NaLiIBr (R3m)

NaLiIBr was modelled from NaAgClBr (R3m; itself made from NaCl by substitution) by replacing Cl by I, then replacing Ag by Li.

Structure relaxed by PBEsol in the program GPAW. Also run on that structure: r2SCAN (VASP). Relaxed separately: the machine-learned potential SevenNet-0.

Computing times, on virtual CPUs of a shared server
Method | k-points | One run
PBEsol (GPAW) | 8×8×8 | 88 s on 2 CPUs
r2SCAN (VASP) | 8×8×8 | not given
SevenNet-0 | n/a | under 1 s on 1 CPU
One run is the wall time to compute the 4-atom cell from scratch, at fixed geometry with those k-points, plus any analysis of its bands, orbitals and charges, which differs between methods.

Spin-orbit coupling is left out of the properties listed below, though the crystal holds I. The formation energy's elemental references include the Br2 molecule and the I2 molecule.

data_NaLiIBr
_symmetry_space_group_name_H-M 'R3m'
_symmetry_Int_Tables_number 160
_cell_length_a 4.18
_cell_length_b 4.18
_cell_length_c 20.689
_cell_angle_alpha 90
_cell_angle_beta 90
_cell_angle_gamma 120
loop_
_atom_site_label
_atom_site_fract_x
_atom_site_fract_y
_atom_site_fract_z
Na1 0 0 0.0069
I1 0 0 0.2423
Br1 0 0 0.7558
Li1 0 0 0.495

Na has 3 Br at 2.95 and 3 I at 3.15 Å; Li has 3 Br at 2.84 and 3 I at 2.93 Å.

At 0 K, SevenNet-0 finds no imaginary vibration in a supercell of 16 atoms.

Property | Method and value
Band gap (eV) | PBEsol gives 3.38, r2SCAN gives 4.25
Formation energy (eV/atom) | PBEsol gives −1.528, SevenNet-0 gives −1.482
Volume per atom (Å³) | PBEsol gives 26.09, SevenNet-0 gives 27.41
Bulk modulus (GPa) | SevenNet-0 gives 19
Harmonic-mean electron mass (m_e) | PBEsol gives 0.321

In PBEsol the gap is direct; the valence edge is mainly I p.